Relaxed structures: PtCu

In PtCu, one Pt atom in 16 was replaced by Ag or Au. All runs used one cell of 32 atoms, in which the atoms and the lattice relaxed.

PtCu (R-3m), relaxed in r2SCAN (our DFT code):
{"group": "R-3m", "cell": {"a": 2.725, "c": 12.7}, "sites": [["Cu", "3b", 0, 0, 0.5], ["Pt", "3a", 0, 0, 0]]}

PtCu (R-3m), relaxed in SG4 (VASP):
{"group": "R-3m", "cell": {"a": 2.702, "c": 12.699}, "sites": [["Cu", "3b", 0, 0, 0.5], ["Pt", "3a", 0, 0, 0]]}

PtCu (R-3m), relaxed in rVV10 (our DFT code):
{"group": "R-3m", "cell": {"a": 2.774, "c": 12.933}, "sites": [["Cu", "3b", 0, 0, 0.5], ["Pt", "3a", 0, 0, 0]]}

PtCu (R-3m), relaxed in HSE06 (our DFT code):
{"group": "R-3m", "cell": {"a": 2.722, "c": 12.832}, "sites": [["Cu", "3b", 0, 0, 0.5], ["Pt", "3a", 0, 0, 0]]}

Ag substituting for Pt in PtCu (R-3m), 1 in 16, relaxed in r2SCAN (our DFT code):
{"group": "R-3m", "cell": {"a": 10.919, "c": 12.704}, "sites": [["Ag", "3a", 0, 0, 0], ["Cu", "3b", 0, 0, 0.5], ["Cu", "9d", 0, 0.5, 0.5], ["Cu", "18g", 0, 0.2487, 0.5], ["Cu", "18h", 0.0848, 0.1697, 0.1667], ["Pt", "9e", 0, 0.5, 0], ["Pt", "18f", 0, 0.2517, 0], ["Pt", "18h", 0.0833, 0.1665, 0.6674]]}

Ag substituting for Pt in PtCu (R-3m), 1 in 16, relaxed in PBEsol (VASP):
{"group": "R-3m", "cell": {"a": 10.837, "c": 12.688}, "sites": [["Ag", "3a", 0, 0, 0], ["Cu", "3b", 0, 0, 0.5], ["Cu", "9d", 0, 0.5, 0.5], ["Cu", "18g", 0, 0.249, 0.5], ["Cu", "18h", 0.0846, 0.1691, 0.1667], ["Pt", "9e", 0, 0.5, 0], ["Pt", "18f", 0, 0.2516, 0], ["Pt", "18h", 0.0833, 0.1666, 0.6673]]}

Ag substituting for Pt in PtCu (R-3m), 1 in 16, relaxed in SG4 (VASP):
{"group": "R-3m", "cell": {"a": 10.824, "c": 12.704}, "sites": [["Ag", "3a", 0, 0, 0], ["Cu", "3b", 0, 0, 0.5], ["Cu", "9d", 0, 0.5, 0.5], ["Cu", "18g", 0, 0.249, 0.5], ["Cu", "18h", 0.0845, 0.1691, 0.1668], ["Pt", "9e", 0, 0.5, 0], ["Pt", "18f", 0, 0.2516, 0], ["Pt", "18h", 0.0833, 0.1666, 0.6673]]}

Ag substituting for Pt in PtCu (R-3m), 1 in 16, relaxed in rVV10 (our DFT code):
{"group": "R-3m", "cell": {"a": 11.117, "c": 12.932}, "sites": [["Ag", "3a", 0, 0, 0], ["Cu", "3b", 0, 0, 0.5], ["Cu", "9d", 0, 0.5, 0.5], ["Cu", "18g", 0, 0.2487, 0.5], ["Cu", "18h", 0.0848, 0.1696, 0.1667], ["Pt", "9e", 0, 0.5, 0], ["Pt", "18f", 0, 0.2516, 0], ["Pt", "18h", 0.0833, 0.1665, 0.6675]]}

Ag substituting for Pt in PtCu (R-3m), 1 in 16, relaxed in HSE06 (our DFT code):
{"group": "R-3m", "cell": {"a": 10.905, "c": 12.857}, "sites": [["Ag", "3a", 0, 0, 0], ["Cu", "3b", 0, 0, 0.5], ["Cu", "9d", 0, 0.5, 0.5], ["Cu", "18g", 0, 0.2487, 0.5], ["Cu", "18h", 0.0849, 0.1697, 0.1668], ["Pt", "9e", 0, 0.5, 0], ["Pt", "18f", 0, 0.2523, 0], ["Pt", "18h", 0.0834, 0.1668, 0.6674]]}

Au substituting for Pt in PtCu (R-3m), 1 in 16, relaxed in r2SCAN (our DFT code):
{"group": "R-3m", "cell": {"a": 10.925, "c": 12.707}, "sites": [["Au", "3a", 0, 0, 0], ["Cu", "3b", 0, 0, 0.5], ["Cu", "9d", 0, 0.5, 0.5], ["Cu", "18g", 0, 0.2485, 0.5], ["Cu", "18h", 0.085, 0.17, 0.1669], ["Pt", "9e", 0, 0.5, 0], ["Pt", "18f", 0, 0.2521, 0], ["Pt", "18h", 0.0831, 0.1663, 0.6674]]}

Au substituting for Pt in PtCu (R-3m), 1 in 16, relaxed in PBEsol (VASP):
{"group": "R-3m", "cell": {"a": 10.845, "c": 12.689}, "sites": [["Au", "3a", 0, 0, 0], ["Cu", "3b", 0, 0, 0.5], ["Cu", "9d", 0, 0.5, 0.5], ["Cu", "18g", 0, 0.2488, 0.5], ["Cu", "18h", 0.0847, 0.1694, 0.1669], ["Pt", "9e", 0, 0.5, 0], ["Pt", "18f", 0, 0.252, 0], ["Pt", "18h", 0.0832, 0.1664, 0.6673]]}

Au substituting for Pt in PtCu (R-3m), 1 in 16, relaxed in SG4 (VASP):
{"group": "R-3m", "cell": {"a": 10.831, "c": 12.705}, "sites": [["Au", "3a", 0, 0, 0], ["Cu", "3b", 0, 0, 0.5], ["Cu", "9d", 0, 0.5, 0.5], ["Cu", "18g", 0, 0.2489, 0.5], ["Cu", "18h", 0.0846, 0.1693, 0.1669], ["Pt", "9e", 0, 0.5, 0], ["Pt", "18f", 0, 0.252, 0], ["Pt", "18h", 0.0832, 0.1664, 0.6672]]}

Au substituting for Pt in PtCu (R-3m), 1 in 16, relaxed in rVV10 (our DFT code):
{"group": "R-3m", "cell": {"a": 11.124, "c": 12.934}, "sites": [["Au", "3a", 0, 0, 0], ["Cu", "3b", 0, 0, 0.5], ["Cu", "9d", 0, 0.5, 0.5], ["Cu", "18g", 0, 0.2485, 0.5], ["Cu", "18h", 0.085, 0.1701, 0.1669], ["Pt", "9e", 0, 0.5, 0], ["Pt", "18f", 0, 0.2521, 0], ["Pt", "18h", 0.0831, 0.1663, 0.6675]]}

Au substituting for Pt in PtCu (R-3m), 1 in 16, relaxed in HSE06 (our DFT code):
{"group": "R-3m", "cell": {"a": 10.911, "c": 12.851}, "sites": [["Au", "3a", 0, 0, 0], ["Cu", "3b", 0, 0, 0.5], ["Cu", "9d", 0, 0.5, 0.5], ["Cu", "18g", 0, 0.2487, 0.5], ["Cu", "18h", 0.0848, 0.1696, 0.1669], ["Pt", "9e", 0, 0.5, 0], ["Pt", "18f", 0, 0.2524, 0], ["Pt", "18h", 0.0832, 0.1664, 0.6673]]}
